Relaxed structures: V2CSi

Biaxial strain was applied to V2CSi in the (0001) plane. Positive strain is tensile. Indices refer to the conventional cell of the ordered crystal (R-3m). The atoms and the rest of the lattice relaxed, so that the only stress is the imposed one.

V2CSi (R-3m), relaxed in PBEsol (GPAW):
{"group": "R-3m", "cell": {"a": 2.871, "c": 19.027}, "sites": [["C", "3b", 0, 0, 0.5], ["Si", "3a", 0, 0, 0], ["V", "6c", 0, 0, 0.2251]]}

V2CSi (R-3m), +0.75% biaxial strain in the (0001) plane, relaxed in PBEsol (GPAW):
{"group": "R-3m", "cell": {"a": 2.893, "c": 18.917}, "sites": [["C", "3b", 0, 0, 0.5], ["Si", "3a", 0, 0, 0], ["V", "6c", 0, 0, 0.2249]]}

V2CSi (R-3m), +1.5% biaxial strain in the (0001) plane, relaxed in PBEsol (GPAW):
{"group": "R-3m", "cell": {"a": 2.914, "c": 18.802}, "sites": [["C", "3b", 0, 0, 0.5], ["Si", "3a", 0, 0, 0], ["V", "6c", 0, 0, 0.2247]]}

V2CSi (R-3m), +2.25% biaxial strain in the (0001) plane, relaxed in PBEsol (GPAW):
{"group": "R-3m", "cell": {"a": 2.936, "c": 18.68}, "sites": [["C", "3b", 0, 0, 0.5], ["Si", "3a", 0, 0, 0], ["V", "6c", 0, 0, 0.2245]]}

V2CSi (R-3m), +2.25% biaxial strain in the (0001) plane, other dimensions held, relaxed in PBEsol (GPAW):
{"group": "R-3m", "cell": {"a": 2.936, "c": 19.025}, "sites": [["C", "3b", 0, 0, 0.5], ["Si", "3a", 0, 0, 0], ["V", "6c", 0, 0, 0.2241]]}
